Relaxed structures: MgCu2P2O8

In MgCu2P2O8, one P atom in 8 (site 2 of 2) was replaced by Ge, As or Sb. All runs used one cell of 52 atoms, in which the atoms and the lattice relaxed.

MgCu2P2O8 (P1), spin-polarized, relaxed in PBEsol:
52
Lattice="5.15 1.996 5.9766 -7.7342 4.9398 0.0009 -6.4156 -2.984 6.0079" pbc="T T T"
P -5.445 2.983 0.559
O -3.929 3.124 0.876
O 0.334 0.631 1.85
Cu -2.957 1.741 1.879
O -6.221 2.816 1.904
O -1.976 0.328 2.91
O -4.885 5.278 2.903
P -5.275 0.441 3.224
P -0.45 0.451 3.216
Mg -2.895 -1.356 3.732
Mg -5.805 3.594 3.725
Mg -0.98 3.604 3.717
O -4.813 -0.823 3.92
O -7.722 4.127 3.913
O -2.897 4.137 3.905
O -9.803 1.712 4.07
O -4.978 1.722 4.062
O -0.153 1.732 4.054
O -7.331 -1.258 5.701
O -2.506 -1.248 5.693
O -5.415 3.702 5.686
O -0.59 3.712 5.678
O -12.343 1.24 5.823
O -7.518 1.25 5.815
O -2.693 1.26 5.807
O 2.132 1.27 5.799
Cu -9.311 1.973 5.982
Cu -4.486 1.983 5.974
Cu 0.339 1.993 5.966
P -5.12 4.969 6.544
P -7.036 0.009 6.559
P -2.211 0.019 6.551
O -5.52 0.15 6.876
O -0.695 0.16 6.868
O -3.604 5.11 6.861
O -4.166 2.607 7.843
O 0.659 2.617 7.835
Cu -4.548 -1.233 7.879
O -7.812 -0.158 7.904
O -2.987 -0.148 7.895
O -8.991 2.596 7.851
Cu -7.457 3.717 7.872
Cu -2.632 3.727 7.864
O -5.896 4.802 7.888
O -6.476 2.304 8.903
O -1.651 2.314 8.895
P -9.774 2.416 9.217
P -4.95 2.427 9.209
Mg -2.57 0.63 9.717
O -4.488 1.163 9.905
O -9.478 3.698 10.055
Cu -1.252 -0.981 11.966

MgCu2P2O8 (P1), spin-polarized, relaxed in B3LYP:
52
Lattice="5.1951 2.0039 5.9861 -7.8452 4.9788 0.0317 -6.5626 -3.0561 6.116" pbc="T T T"
P -5.544 2.995 0.593
O -4.042 3.124 0.916
O 0.315 0.635 1.892
Cu -3.016 1.738 1.912
O -6.333 2.806 1.922
O -4.93 5.299 2.945
O -1.985 0.3 2.954
P -0.464 0.445 3.244
P -5.365 0.425 3.285
Mg -1.004 3.636 3.717
Mg -2.96 -1.383 3.766
Mg -5.905 3.616 3.757
O -2.902 4.201 3.921
O -4.858 -0.818 3.97
O -7.803 4.181 3.961
O -5.109 1.708 4.125
O -0.208 1.729 4.084
O -10.01 1.688 4.165
O -2.564 -1.272 5.744
O -5.508 3.727 5.735
O -0.608 3.747 5.695
O -7.465 -1.292 5.785
O -2.805 1.22 5.912
O 2.096 1.24 5.871
O -12.607 1.179 5.992
O -7.706 1.199 5.952
Cu -4.581 1.995 6.036
Cu 0.32 2.015 5.995
Cu -6.537 -3.024 6.085
Cu -9.481 1.975 6.076
P -2.305 -0.02 6.628
P -5.25 4.979 6.619
P -7.206 -0.04 6.668
O -3.747 5.108 6.942
O -5.704 0.088 6.991
O -0.803 0.108 6.951
O 0.61 2.619 7.918
Cu -2.722 3.722 7.939
O -6.038 4.79 7.948
Cu -4.678 -1.297 7.988
O -7.995 -0.23 7.997
O -3.094 -0.209 7.957
O -9.192 2.578 7.999
O -4.291 2.598 7.959
Cu -7.622 3.702 7.979
O -6.591 2.264 9.021
O -1.691 2.284 8.98
P -5.071 2.408 9.311
P -9.971 2.388 9.352
Mg -2.666 0.6 9.792
O -4.564 1.165 9.996
O -9.715 3.672 10.191

MgCu2P2O8 (P1), spin-polarized, relaxed in HSE06:
52
Lattice="5.1653 1.9864 5.9639 -7.7817 4.9295 0.0176 -6.4825 -3.0006 6.0469" pbc="T T T"
P -5.484 2.981 0.574
O -3.981 3.101 0.887
O 0.315 0.624 1.872
Cu -2.98 1.726 1.888
O -6.263 2.796 1.903
O -1.978 0.317 2.927
O -4.902 5.261 2.919
P -5.318 0.426 3.245
P -0.46 0.44 3.22
Mg -2.926 -1.361 3.738
Mg -5.85 3.583 3.73
Mg -0.993 3.598 3.705
O -4.836 -0.827 3.927
O -7.761 4.117 3.919
O -2.903 4.131 3.894
O -9.898 1.681 4.114
O -5.041 1.695 4.089
O -0.183 1.709 4.064
O -7.388 -1.257 5.727
O -2.531 -1.242 5.702
O -5.455 3.702 5.695
O -0.597 3.716 5.669
O 2.118 1.265 5.832
O -12.455 1.222 5.908
O -7.597 1.236 5.883
O -2.74 1.25 5.857
Cu -9.395 1.957 6.018
Cu -4.538 1.972 5.993
Cu 0.319 1.986 5.967
P -7.109 -0.006 6.596
P -2.252 0.009 6.571
P -5.176 4.953 6.563
O -5.606 0.115 6.909
O -0.748 0.129 6.883
O -3.673 5.073 6.876
Cu -4.605 -1.26 7.909
O -7.889 -0.19 7.925
O -3.031 -0.176 7.899
O -9.092 2.567 7.911
O -4.234 2.581 7.886
O 0.623 2.596 7.861
Cu -7.529 3.684 7.902
Cu -2.672 3.698 7.877
O -5.955 4.768 7.892
O -6.528 2.274 8.941
O -1.67 2.289 8.916
P -5.01 2.398 9.234
P -9.867 2.383 9.259
Mg -2.618 0.611 9.727
O -4.528 1.145 9.916
O -9.59 3.653 10.103
Cu -1.306 -1 11.989

Ge substituting for P (site 2 of 2) in MgCu2P2O8 (P1), 1 in 8, spin-polarized, relaxed in PBEsol:
52
Lattice="5.1519 2.0398 6.0036 -7.7379 4.9603 0.0313 -6.4126 -2.9496 5.997" pbc="T T T"
P -5.454 2.956 0.581
O -3.947 3.151 0.929
O 0.331 0.647 1.851
Cu -2.937 1.755 1.869
O -6.234 2.729 1.932
O -1.976 0.343 2.922
O -4.882 5.298 2.916
Ge -5.29 0.444 3.231
P -0.448 0.464 3.224
Mg -0.978 3.628 3.74
Mg -2.955 -1.355 3.751
Mg -5.796 3.622 3.758
O -4.894 -1.066 3.95
O -7.712 4.158 3.935
O -2.875 4.197 3.948
O -9.82 1.746 4.113
O -0.146 1.741 4.067
O -4.853 1.895 4.127
O -7.354 -1.207 5.717
O -2.461 -1.177 5.693
O -5.423 3.785 5.733
O -0.554 3.758 5.687
O -7.52 1.307 5.838
O -2.679 1.336 5.831
O 2.22 1.326 5.785
O -12.367 1.266 5.884
Cu -6.393 -2.918 5.967
Cu 0.378 2.007 5.964
Cu -9.289 2.056 6.024
Cu -4.457 2.082 5.979
P -7.036 0.059 6.569
P -2.202 0.088 6.565
P -5.1 5.04 6.583
O -5.519 0.199 6.881
O -0.684 0.254 6.893
O -3.564 5.149 6.908
O 0.798 2.641 7.702
Cu -4.543 -1.192 7.867
O -7.808 -0.096 7.921
O -2.991 -0.101 7.899
O -8.976 2.707 7.894
O -4.217 2.72 7.87
Cu -2.682 3.771 7.91
O -5.868 4.901 7.927
Cu -7.46 3.855 7.966
O -1.876 2.408 8.898
O -6.49 2.404 8.952
P -9.774 2.501 9.253
P -4.967 2.516 9.269
Mg -2.584 0.69 9.74
O -4.51 1.231 9.921
O -9.529 3.776 10.11

Ge substituting for P (site 2 of 2) in MgCu2P2O8 (P1), 1 in 8, spin-polarized, relaxed in B3LYP:
52
Lattice="5.1937 2.052 6.0226 -7.8408 5.0159 0.057 -6.5603 -3.0498 6.1261" pbc="T T T"
P -5.586 2.956 0.589
O -4.121 3.164 0.99
O 0.317 0.653 1.884
Cu -2.996 1.753 1.885
O -6.401 2.684 1.929
O -1.959 0.299 2.988
O -4.926 5.354 2.976
Ge -5.366 0.439 3.252
P -0.441 0.457 3.254
Mg -1.019 3.665 3.733
Mg -3.025 -1.374 3.801
Mg -5.861 3.663 3.807
O -4.964 -1.054 3.994
O -7.741 4.239 3.989
O -2.885 4.301 3.986
O -0.166 1.749 4.084
O -10.024 1.736 4.233
O -5.005 1.892 4.164
O -0.579 3.783 5.691
O -7.478 -1.24 5.808
O -2.551 -1.227 5.776
O -5.508 3.777 5.822
O 2.245 1.249 5.895
O -2.793 1.268 5.945
O -12.686 1.15 6.044
O -7.715 1.251 5.988
Cu -4.546 2.061 6.017
Cu 0.429 2.058 5.968
Cu -6.499 -2.924 6.054
Cu -9.439 2.088 6.136
P -7.209 0.01 6.7
P -2.302 0.029 6.665
P -5.222 5.009 6.702
O -5.709 0.135 7.024
O -0.805 0.162 7
O -3.693 5.073 7.068
O 0.76 2.62 7.774
Cu -4.681 -1.264 8.007
O -7.999 -0.175 8.029
O -3.109 -0.164 7.985
O -4.304 2.714 8.036
Cu -2.779 3.738 8.006
O -6.016 4.874 8.021
O -9.178 2.675 8.072
Cu -7.631 3.832 8.095
O -1.935 2.41 8.953
O -6.582 2.351 9.089
P -9.972 2.48 9.419
P -5.08 2.507 9.426
Mg -2.676 0.656 9.829
O -4.563 1.251 10.069
O -9.758 3.77 10.258

Ge substituting for P (site 2 of 2) in MgCu2P2O8 (P1), 1 in 8, spin-polarized, relaxed in HSE06:
52
Lattice="5.1599 2.0323 6.0059 -7.7663 4.9718 0.0354 -6.464 -2.9953 6.0541" pbc="T T T"
P -5.514 2.941 0.567
O -4.049 3.146 0.958
O 0.316 0.639 1.864
Cu -2.954 1.742 1.864
O -6.325 2.677 1.906
O -4.893 5.315 2.946
O -1.952 0.318 2.964
Ge -5.309 0.448 3.208
P -0.436 0.451 3.23
Mg -1 3.63 3.721
Mg -2.995 -1.348 3.776
Mg -5.799 3.629 3.777
O -4.945 -1.053 3.942
O -7.689 4.18 3.941
O -2.878 4.234 3.959
O -0.136 1.73 4.06
O -4.923 1.877 4.125
O -9.891 1.736 4.171
O -2.519 -1.204 5.737
O -0.563 3.749 5.667
O -7.391 -1.208 5.751
O -5.452 3.749 5.781
O -7.59 1.282 5.912
O -2.721 1.292 5.891
O 2.263 1.264 5.855
Cu 0.431 2.027 5.937
Cu -6.41 -2.88 5.985
O -12.507 1.19 5.951
Cu -4.487 2.044 5.972
Cu -9.333 2.073 6.069
P -7.095 0.042 6.625
P -2.241 0.051 6.609
P -5.138 4.982 6.642
O -5.594 0.158 6.935
O -0.742 0.175 6.926
O -3.608 5.039 6.988
O 0.769 2.603 7.721
Cu -4.594 -1.228 7.933
O -3.033 -0.132 7.932
Cu -2.723 3.725 7.942
O -7.873 -0.134 7.955
O -9.057 2.663 7.978
O -4.229 2.705 7.957
Cu -7.522 3.818 8.019
O -5.917 4.858 7.965
O -1.902 2.42 8.894
O -6.497 2.363 9.007
P -9.845 2.475 9.32
P -4.998 2.5 9.345
Mg -2.599 0.667 9.764
O -4.501 1.237 9.983
O -9.609 3.751 10.162

As substituting for P (site 2 of 2) in MgCu2P2O8 (P1), 1 in 8, spin-polarized, relaxed in PBEsol:
52
Lattice="5.1798 2.0166 5.9891 -7.7809 4.9544 0.0146 -6.4591 -2.9833 6.0153" pbc="T T T"
P -5.483 2.971 0.579
O -3.967 3.142 0.889
O 0.337 0.637 1.845
Cu -2.95 1.765 1.864
O -6.248 2.761 1.931
O -1.975 0.345 2.911
O -4.903 5.29 2.901
As -5.307 0.414 3.236
P -0.448 0.47 3.211
Mg -10.636 3.586 3.749
Mg -5.843 3.634 3.741
Mg -0.988 3.637 3.722
O -7.763 4.162 3.925
O -2.902 4.172 3.921
O -4.803 -0.976 3.996
O -0.153 1.756 4.041
O -9.872 1.711 4.105
O -4.935 1.83 4.121
O -7.394 -1.25 5.714
O -2.472 -1.223 5.702
O -5.455 3.732 5.715
O -0.586 3.735 5.685
O -7.569 1.261 5.822
O -2.715 1.281 5.841
O 2.155 1.273 5.77
O -12.448 1.234 5.875
Cu 0.379 2.026 5.921
Cu -6.438 -2.961 5.985
Cu -9.356 1.998 6.017
Cu -4.494 2.035 6.012
P -7.083 0.022 6.566
P -2.224 0.04 6.58
P -5.153 5.002 6.563
O -5.566 0.154 6.873
O -0.717 0.207 6.929
O -3.638 5.142 6.886
O 0.761 2.613 7.739
Cu -4.583 -1.236 7.866
O -7.856 -0.129 7.915
O -3.031 -0.15 7.905
O -9.04 2.64 7.882
O -4.229 2.64 7.88
Cu -7.51 3.78 7.925
Cu -2.686 3.754 7.89
O -5.928 4.852 7.91
O -1.805 2.308 8.92
O -6.537 2.357 8.94
P -9.838 2.445 9.24
P -5.01 2.458 9.245
Mg -2.677 0.609 9.753
O -4.574 1.177 9.928
O -9.574 3.727 10.089

As substituting for P (site 2 of 2) in MgCu2P2O8 (P1), 1 in 8, spin-polarized, relaxed in r2SCAN:
52
Lattice="5.1926 2.0023 5.9775 -7.8059 4.9439 0.0113 -6.4593 -2.9486 5.9854" pbc="T T T"
P -5.494 2.992 0.565
O -3.984 3.137 0.872
Cu -2.954 1.756 1.845
O 0.328 0.624 1.85
O -6.259 2.777 1.906
O -1.969 0.337 2.908
O -4.915 5.265 2.902
As -5.321 0.405 3.231
P -0.45 0.455 3.206
Mg -10.672 3.577 3.731
Mg -5.87 3.615 3.729
Mg -1.009 3.608 3.716
O -7.783 4.144 3.909
O -2.916 4.144 3.911
O -4.808 -0.979 3.977
O -0.161 1.734 4.036
O -9.901 1.707 4.091
O -4.964 1.812 4.112
O -7.393 -1.197 5.677
O -2.463 -1.18 5.67
O -0.584 3.749 5.663
O -5.458 3.757 5.687
O -12.451 1.293 5.85
O -7.563 1.31 5.806
O -2.698 1.32 5.831
O 2.184 1.307 5.771
Cu 0.382 2.029 5.908
Cu -6.438 -2.918 5.953
Cu -9.381 2.014 5.992
Cu -4.506 2.044 5.994
P -7.084 0.066 6.529
P -2.213 0.074 6.547
P -5.157 5.017 6.535
O -5.573 0.174 6.834
O -0.712 0.213 6.894
O -3.648 5.132 6.855
O 0.746 2.599 7.741
Cu -4.576 -1.219 7.823
O -7.858 -0.098 7.867
O -3.021 -0.127 7.862
O -9.066 2.638 7.86
O -4.242 2.633 7.867
Cu -2.683 3.742 7.857
Cu -7.517 3.774 7.883
O -5.933 4.854 7.87
O -1.793 2.297 8.901
O -6.538 2.353 8.914
P -9.857 2.445 9.207
P -5.018 2.448 9.218
Mg -2.685 0.606 9.719
O -4.575 1.174 9.895
O -9.595 3.721 10.053

As substituting for P (site 2 of 2) in MgCu2P2O8 (P1), 1 in 8, spin-polarized, relaxed in B3LYP:
52
Lattice="5.2245 2.0262 5.9988 -7.8929 4.9938 0.0481 -6.6094 -3.0567 6.1267" pbc="T T T"
P -5.583 2.992 0.608
O -4.081 3.146 0.928
O 0.317 0.642 1.887
Cu -3.011 1.761 1.892
O -6.361 2.759 1.944
O -4.95 5.314 2.948
O -1.981 0.311 2.959
P -0.461 0.462 3.243
As -5.404 0.397 3.3
Mg -1.017 3.67 3.723
Mg -10.818 3.592 3.82
Mg -5.937 3.657 3.777
O -2.912 4.235 3.94
O -4.854 -0.977 4.044
O -7.836 4.218 3.979
O -0.206 1.753 4.073
O -10.081 1.688 4.201
O -5.09 1.813 4.191
O -0.6 3.78 5.698
O -7.53 -1.286 5.799
O -2.531 -1.249 5.754
O -5.541 3.765 5.768
O -2.831 1.238 5.947
O 2.125 1.255 5.85
O -12.717 1.179 6.045
O -7.761 1.21 5.963
Cu 0.365 2.058 5.954
Cu -6.587 -3.018 6.089
Cu -9.53 2 6.115
Cu -4.597 2.045 6.084
P -5.283 5.019 6.644
P -7.259 -0.029 6.679
P -2.321 0 6.658
O -5.755 0.092 6.995
O -0.828 0.15 7.018
O -3.781 5.147 6.979
O 0.706 2.615 7.835
Cu -4.719 -1.301 7.977
O -8.046 -0.205 8.012
O -3.141 -0.215 7.967
O -9.246 2.617 8.037
O -4.354 2.635 7.999
Cu -7.677 3.762 8.034
Cu -2.776 3.755 7.969
O -6.074 4.841 7.972
O -1.849 2.282 9.004
O -6.653 2.313 9.059
P -10.041 2.416 9.381
P -5.131 2.44 9.351
Mg -2.768 0.581 9.827
O -4.645 1.18 10.024
O -9.815 3.699 10.232

As substituting for P (site 2 of 2) in MgCu2P2O8 (P1), 1 in 8, spin-polarized, relaxed in HSE06:
52
Lattice="5.1942 2.0078 5.9778 -7.8274 4.9448 0.0321 -6.5253 -2.9996 6.0556" pbc="T T T"
P -5.521 2.975 0.591
O -4.018 3.123 0.898
O 0.317 0.631 1.866
Cu -2.974 1.749 1.869
O -6.289 2.748 1.927
O -1.974 0.33 2.93
O -4.922 5.274 2.92
P -0.457 0.458 3.217
As -5.352 0.4 3.259
Mg -5.883 3.622 3.75
Mg -1.004 3.631 3.712
Mg -10.716 3.569 3.775
O -7.795 4.153 3.934
O -2.911 4.166 3.912
O -4.826 -0.979 3.997
O -9.965 1.681 4.149
O -0.181 1.733 4.052
O -5.019 1.796 4.152
O -7.45 -1.249 5.74
O -2.496 -1.218 5.711
O -5.488 3.738 5.725
O -0.591 3.746 5.674
O 2.145 1.277 5.811
O -7.648 1.247 5.891
O -2.763 1.271 5.892
Cu 0.364 2.026 5.928
O -12.56 1.221 5.958
Cu -4.551 2.022 6.038
Cu -9.441 1.982 6.054
P -7.157 0.007 6.604
P -2.265 0.03 6.6
P -5.207 4.991 6.586
O -5.653 0.119 6.909
O -0.77 0.174 6.947
O -3.703 5.11 6.908
O 0.715 2.597 7.782
Cu -4.641 -1.264 7.897
O -7.934 -0.163 7.937
O -3.075 -0.179 7.909
O -9.141 2.608 7.945
O -4.294 2.618 7.926
Cu -2.724 3.729 7.906
O -5.987 4.819 7.915
Cu -7.581 3.747 7.957
O -1.818 2.284 8.941
O -6.585 2.325 8.979
P -9.931 2.413 9.285
P -5.067 2.43 9.273
Mg -2.719 0.593 9.761
O -4.608 1.161 9.942
O -9.683 3.682 10.139
Cu -1.319 -0.968 12.002

Sb substituting for P (site 2 of 2) in MgCu2P2O8 (P1), 1 in 8, spin-polarized, relaxed in PBEsol:
52
Lattice="5.2232 2.0354 5.9904 -7.878 4.966 0.0538 -6.551 -2.9594 6.0312" pbc="T T T"
P -5.557 2.94 0.622
O -4.046 3.158 0.93
O 0.334 0.641 1.825
Cu -2.945 1.789 1.843
O -6.305 2.635 1.985
O -1.97 0.358 2.917
O -4.955 5.286 2.905
Sb -5.403 0.383 3.214
P -0.441 0.484 3.199
Mg -1.026 3.666 3.728
Mg -10.714 3.597 3.803
Mg -5.911 3.664 3.779
O -7.832 4.194 3.95
O -2.933 4.205 3.947
O -4.791 -1.156 4.049
O -0.149 1.781 4.013
O -10.02 1.72 4.179
O -4.921 1.937 4.189
O -7.513 -1.216 5.728
O -2.417 -1.144 5.71
O 2.207 1.283 5.712
O -0.588 3.749 5.686
O -7.679 1.303 5.841
Cu 0.482 2.105 5.83
O -5.555 3.767 5.765
O -2.765 1.347 5.907
O -12.664 1.233 5.993
Cu -9.463 2.053 6.083
Cu -4.551 2.103 6.059
P -7.188 0.061 6.575
P -2.265 0.103 6.633
P -5.234 5.04 6.598
O -5.665 0.174 6.86
O -3.717 5.166 6.927
O -0.781 0.313 7.067
O 0.888 2.614 7.616
Cu -4.668 -1.229 7.838
O -7.956 -0.074 7.93
O -3.131 -0.142 7.915
O -9.162 2.712 7.942
O -4.382 2.687 7.938
Cu -2.808 3.767 7.936
O -6.015 4.926 7.941
Cu -7.635 3.883 8.036
O -2.052 2.304 8.984
O -6.676 2.435 9.012
P -9.986 2.492 9.283
P -5.145 2.505 9.307
Mg -2.869 0.595 9.797
O -4.742 1.2 9.971
O -9.767 3.773 10.147
Cu -1.31 -0.89 11.975

Sb substituting for P (site 2 of 2) in MgCu2P2O8 (P1), 1 in 8, spin-polarized, relaxed in r2SCAN:
52
Lattice="5.2347 2.0203 5.9788 -7.8998 4.9617 0.0465 -6.5446 -2.9265 5.9977" pbc="T T T"
P -5.57 2.97 0.603
O -4.061 3.163 0.905
O 0.326 0.63 1.83
Cu -2.952 1.784 1.821
O -6.319 2.675 1.954
O -1.964 0.352 2.909
O -4.966 5.269 2.906
Sb -5.409 0.365 3.223
P -0.443 0.472 3.192
Mg -1.049 3.638 3.722
Mg -10.734 3.591 3.778
Mg -5.937 3.649 3.764
O -7.852 4.185 3.93
O -2.948 4.184 3.939
O -4.786 -1.172 4.035
O -0.157 1.761 4.008
O -10.043 1.716 4.161
O -4.955 1.92 4.178
O -7.504 -1.162 5.684
O -2.403 -1.109 5.676
O 2.237 1.32 5.719
O -5.548 3.801 5.731
O -0.588 3.768 5.665
O -7.669 1.351 5.819
Cu 0.484 2.11 5.822
Cu -6.52 -2.878 5.943
O -12.656 1.298 5.947
O -2.744 1.378 5.888
Cu -4.553 2.118 6.038
Cu -9.497 2.055 6.057
P -7.184 0.106 6.534
P -2.249 0.13 6.595
P -5.231 5.061 6.566
O -5.668 0.195 6.818
O -3.721 5.164 6.896
O -0.771 0.313 7.029
O 0.863 2.61 7.627
Cu -4.656 -1.213 7.791
O -3.116 -0.122 7.866
O -7.954 -0.044 7.877
O -9.183 2.705 7.91
O -4.382 2.684 7.921
Cu -2.798 3.764 7.901
O -6.013 4.928 7.899
Cu -7.635 3.872 7.981
O -2.032 2.294 8.953
O -6.668 2.427 8.975
P -9.997 2.495 9.243
P -5.146 2.493 9.273
Mg -2.87 0.592 9.755
O -4.733 1.197 9.931
O -9.774 3.774 10.096

Sb substituting for P (site 2 of 2) in MgCu2P2O8 (P1), 1 in 8, spin-polarized, relaxed in B3LYP:
52
Lattice="5.2637 2.0467 6.0014 -7.9844 5.0106 0.0876 -6.7026 -3.0464 6.1541" pbc="T T T"
P -5.658 2.971 0.647
O -4.16 3.17 0.966
O 0.312 0.648 1.871
Cu -3.012 1.787 1.866
O -6.42 2.65 1.99
O -1.975 0.32 2.972
O -5 5.319 2.96
P -0.454 0.478 3.237
Sb -5.494 0.362 3.292
Mg -1.053 3.705 3.728
Mg -5.995 3.695 3.824
Mg -10.889 3.596 3.879
O -0.198 1.779 4.049
O -7.897 4.257 4.011
O -2.944 4.274 3.969
O -4.842 -1.164 4.101
O -10.218 1.695 4.276
O -5.092 1.922 4.267
O -0.6 3.806 5.695
O -7.656 -1.268 5.826
O -2.487 -1.191 5.775
O 2.177 1.271 5.807
O -5.63 3.809 5.823
Cu 0.461 2.139 5.875
O -7.877 1.235 5.995
O -2.889 1.28 6.013
Cu -4.655 2.112 6.141
O -12.935 1.171 6.162
Cu -9.633 2.048 6.187
P -7.368 -0.007 6.703
P -2.368 0.043 6.716
P -5.362 5.063 6.687
O -5.861 0.099 6.998
O -3.858 5.178 7.036
O -0.899 0.233 7.158
O 0.818 2.621 7.724
Cu -4.808 -1.306 7.965
O -8.152 -0.166 8.041
O -3.243 -0.22 7.985
Cu -2.895 3.773 8.022
O -6.162 4.912 8.01
O -9.37 2.676 8.109
O -4.497 2.679 8.062
Cu -7.798 3.85 8.144
O -2.089 2.278 9.063
O -6.784 2.38 9.131
P -10.187 2.455 9.438
P -5.259 2.481 9.416
Mg -2.946 0.568 9.873
O -4.801 1.2 10.073
O -10.002 3.739 10.302
Cu -1.429 -0.958 12.108

Sb substituting for P (site 2 of 2) in MgCu2P2O8 (P1), 1 in 8, spin-polarized, relaxed in HSE06:
52
Lattice="5.2331 2.0258 5.9794 -7.9196 4.961 0.0706 -6.6163 -2.9852 6.0797" pbc="T T T"
P -5.594 2.952 0.631
O -4.094 3.147 0.935
O 0.312 0.634 1.849
Cu -2.972 1.775 1.845
O -6.346 2.636 1.975
O -1.97 0.342 2.939
O -4.973 5.277 2.927
Sb -5.443 0.365 3.248
P -0.451 0.473 3.208
Mg -1.042 3.665 3.717
Mg -10.786 3.578 3.831
Mg -5.945 3.657 3.793
O -2.944 4.203 3.94
O -0.173 1.76 4.025
O -7.86 4.191 3.963
O -4.812 -1.163 4.051
O -10.103 1.691 4.225
O -5.02 1.901 4.225
O -2.448 -1.156 5.728
O -0.592 3.767 5.673
O -7.573 -1.228 5.763
O 2.198 1.288 5.762
Cu 0.466 2.11 5.843
O -5.58 3.777 5.779
O -7.761 1.274 5.915
O -2.821 1.317 5.957
O -12.774 1.216 6.075
Cu -9.543 2.032 6.124
Cu -4.609 2.088 6.091
P -7.264 0.033 6.622
P -5.285 5.031 6.626
P -2.31 0.078 6.658
O -5.756 0.128 6.905
O -3.78 5.138 6.958
O -0.839 0.265 7.091
O 0.83 2.602 7.67
Cu -4.729 -1.267 7.879
O -3.178 -0.182 7.924
O -8.036 -0.119 7.962
O -9.262 2.667 8.011
O -4.438 2.662 7.988
Cu -2.843 3.745 7.956
O -6.073 4.891 7.951
Cu -7.703 3.842 8.071
O -2.058 2.276 8.999
O -6.718 2.396 9.053
P -10.076 2.454 9.335
P -5.196 2.472 9.337
Mg -2.9 0.578 9.804
O -4.766 1.182 9.99
O -9.869 3.725 10.201
Cu -1.381 -0.93 12.014
